Relaxed structures: AgP2BiSe6

In a sheet of AgP2BiSe6, every P atom was replaced by As or Sb. Each began in the structure of AgP2BiSe6, and the atoms and the in-plane lattice relaxed within its symmetry.

A sheet of AgP2BiSe6, relaxed in PBEsol (VASP):
10
Lattice="6.5917 0 0 -3.2959 5.7086 0 0 0 16.596" pbc="T T F"
Se 0.877 1.901 6.54
Se -2.088 3.998 6.54
Se 1.211 5.518 6.54
P 0 3.806 7.244
Ag 3.296 1.903 7.738
Bi 0 0 8.582
P 0 3.806 9.51
Se 2.564 0.096 10.057
Se 5.226 2.173 10.057
Se 2.097 3.44 10.057

A sheet of AgP2BiSe6, relaxed in revTPSS (VASP):
10
Lattice="6.6619 0 0 -3.331 5.7694 0 0 0 16.596" pbc="T T F"
Se 0.878 1.942 6.529
Se -2.089 4.038 6.529
Se 1.21 5.559 6.529
P 0 3.846 7.233
Ag 3.331 1.923 7.785
Bi 0 0 8.565
P 0 3.846 9.498
Se 2.578 0.06 10.067
Se 5.321 2.203 10.067
Se 2.094 3.506 10.067

A sheet of AgP2BiSe6, relaxed in AM05 (SIESTA):
10
Lattice="6.6872 0 0 -3.3436 5.7912 0 0 0 16.596" pbc="T T F"
Se 1.108 2.056 6.485
Se -2.117 3.804 6.485
Se 1.009 5.723 6.485
P 0 3.861 7.155
Ag 3.344 1.93 8.239
Bi 0 0 8.314
P 0 3.861 9.436
Se -1.158 2.083 10.09
Se 2.118 3.747 10.09
Se -0.96 5.752 10.09

A sheet of AgAs2BiSe6, relaxed in PBEsol (VASP):
10
Lattice="6.6519 0 0 -3.326 5.7607 0 0 0 16.6383" pbc="T T F"
Se 0.877 1.784 6.516
Se -2.22 4.11 6.516
Se 1.343 5.628 6.516
As 0 3.84 7.261
Ag 3.326 1.92 7.572
Bi 0 0 8.622
As 0 3.84 9.759
Se 2.591 0.289 10.1
Se 5.106 2.099 10.1
Se 2.281 3.372 10.1

A sheet of AgAs2BiSe6, relaxed in revTPSS (VASP):
10
Lattice="6.7303 0 0 -3.3651 5.8286 0 0 0 16.6383" pbc="T T F"
Se 0.891 1.836 6.5
Se -2.221 4.139 6.5
Se 1.33 5.683 6.5
As 0 3.886 7.225
Ag 3.365 1.943 7.681
Bi 0 0 8.592
As 0 3.886 9.715
Se 2.599 0.226 10.117
Se 5.235 2.137 10.117
Se 2.262 3.465 10.117

A sheet of AgAs2BiSe6, relaxed in AM05 (SIESTA):
10
Lattice="6.7497 0 0 -3.3748 5.8454 0 0 0 16.6383" pbc="T T F"
Se 0.943 1.844 6.47
Se -2.249 4.106 6.47
Se 1.306 5.74 6.47
As 0 3.897 7.255
Ag 3.375 1.948 7.753
Bi 0 0 8.515
As 0 3.897 9.789
Se 2.583 0.28 10.113
Se 5.216 2.098 10.113
Se 2.325 3.468 10.113

A sheet of AgSb2BiSe6, unstable to distortion according to a learned potential, relaxed in PBEsol (VASP):
10
Lattice="6.8095 0 0 -3.4048 5.8972 0 0 0 16.7921" pbc="T T F"
Se 4.757 0.005 6.495
Se 1.031 1.775 6.495
Se 4.427 4.117 6.495
Sb 0 3.931 7.326
Ag 3.405 1.966 7.83
Bi 0 0 8.512
Se 2.524 0.443 10.171
Se 5.164 1.965 10.171
Se 2.526 3.49 10.171
Sb 0 3.931 10.16

A sheet of AgSb2BiSe6, unstable to distortion according to a learned potential, relaxed in revTPSS (VASP):
10
Lattice="6.88 0 0 -3.44 5.9582 0 0 0 16.7921" pbc="T T F"
Se 4.786 0 6.477
Se 1.047 1.813 6.477
Se -2.394 4.145 6.477
Sb 0 3.972 7.255
Ag 3.44 1.986 7.916
Bi 0 0 8.497
Sb 0 3.972 10.07
Se 2.518 0.362 10.22
Se 5.307 2 10.22
Se 2.495 3.596 10.22

A sheet of AgSb2BiSe6, unstable to distortion according to a learned potential, relaxed in AM05 (SIESTA):
10
Lattice="6.9036 0 0 -3.4518 5.9787 0 0 0 16.7921" pbc="T T F"
Se 4.746 0.029 6.461
Se 1.103 1.854 6.461
Se 4.506 4.096 6.461
Sb 0 3.986 7.359
Ag 3.452 1.993 7.955
Bi 0 0 8.41
Se 2.5 0.428 10.161
Se 5.283 1.951 10.161
Se 2.572 3.6 10.161
Sb 0 3.986 10.237

A sheet of AgAs2BiSe6, held on the lattice of AgP2BiSe6, relaxed in PBEsol (VASP):
10
Lattice="6.592 0 0 -3.296 5.7088 0 0 0 16.596" pbc="T T F"
Se 0.873 1.757 6.477
Se -2.211 4.074 6.477
Se 1.338 5.586 6.477
As 0 3.806 7.233
Ag 3.296 1.903 7.569
Bi 0 0 8.596
As 0 3.806 9.74
Se 2.558 0.298 10.1
Se 5.055 2.066 10.1
Se 2.276 3.345 10.1

A sheet of AgAs2BiSe6, held on the lattice of AgP2BiSe6, relaxed in revTPSS (VASP):
10
Lattice="6.6618 0 0 -3.3309 5.7693 0 0 0 16.596" pbc="T T F"
Se 0.889 1.806 6.458
Se -2.212 4.096 6.458
Se 1.322 5.637 6.458
As 0 3.846 7.198
Ag 3.331 1.923 7.678
Bi 0 0 8.566
As 0 3.846 9.697
Se 2.563 0.237 10.118
Se 5.175 2.101 10.118
Se 2.255 3.431 10.118

A sheet of AgAs2BiSe6, held on the lattice of AgP2BiSe6, relaxed in AM05 (SIESTA):
10
Lattice="6.6872 0 0 -3.3436 5.7912 0 0 0 16.596" pbc="T T F"
Se 0.939 1.817 6.431
Se -2.239 4.069 6.431
Se 1.3 5.696 6.431
As 0 3.861 7.231
Ag 3.344 1.93 7.738
Bi 0 0 8.49
As 0 3.861 9.775
Se 2.55 0.291 10.114
Se 5.16 2.063 10.114
Se 2.32 3.437 10.114
